Tetragonal TaTiWMo from first principles

TaTiWMo was derived from TaNbWMo (P4mm) by replacing Nb by Ti.

Structure relaxed by r2SCAN in our DFT code. Relaxed separately: the hybrid HSE06 (our DFT code).

Computing times, on virtual CPUs of a shared AMD EPYC server
Method | k-points | One run
r2SCAN (our DFT code) | 12×12×6 | 52 s on 1 CPU
SCAN+rVV10 (VASP) | 12×12×6 | not given
r2SCAN+SOC (our DFT code) | 12×12×6 | 1.9 min on 1 CPU
HSE06 (our DFT code) | 10×10×5 | 37 s on 4 CPUs
One run is the wall time to compute the 4-atom cell from scratch, at fixed geometry with those k-points, plus any analysis of its bands, orbitals and charges, which differs between methods.

The plasma energy is the unscreened one, from the bands' slopes on the Fermi surface, which was sampled on a fine grid of its own, and not on the k-mesh. It is not the plasmon's energy, which is shifted by transitions between bands. Among metals that have been measured, Drude fits to optical data mostly come within 10% of such values for simple and noble metals. They are up to about 40% lower for transition metals and their compounds, and lower still for strongly correlated ones. The mean over directions is a root mean square. Spin-orbit coupling can matter with Ta and W: in tests on metals with 5d elements, it lowered the plasma energy by 5% typically and 17% at most. The resistivity is only the part that phonons cause in a perfect, ordered crystal, by the Boltzmann equation with harmonic phonons and no thermal expansion. In tests, half of 74 compounds measured 1.1 to 2 times r2SCAN's value, or 1.2 to 2.1 times PBEsol's, in part from their defects. A quarter measured more, carbides often several times as much, and a few about a third less than was computed. Spin-orbit coupling is left out, and can matter with Ta or W: in tests with Ta, W, Re, Ir and Pt, leaving it out put the resistivity 4 to 36% low. The mean over directions is the inverse of the mean conductivity, and is near a polycrystal's value. HSE06 tends to make a metal's bands too wide and its moments too large, so a GGA is often nearer to measurement.

The crystal is tetragonal, P4mm (No. 99), with a = 3.198 Å, c = 6.372 Å. Its sites are Ti 1a (0, 0, 0.497); Mo 1b (1/2, 1/2, 0.250); Ta 1a (0, 0, 0.000); W 1b (1/2, 1/2, 0.748).

Property | Method and value
Formation energy (eV/atom) | r2SCAN gives −0.038, HSE06 gives 0.002
Volume per atom (Å³) | r2SCAN gives 16.30, HSE06 gives 16.19
Resistivity from phonons at 300 K (mean over directions), in μΩ cm | r2SCAN gives 17.2
Drude plasma energy (mean over directions), in eV | r2SCAN gives 7.56

It has no band gap in r2SCAN, and the states at the Fermi level are mainly Mo d, W d and Ti d. It has none in HSE06 either.

At 0 K, r2SCAN finds no imaginary vibration in a supercell of 128 atoms.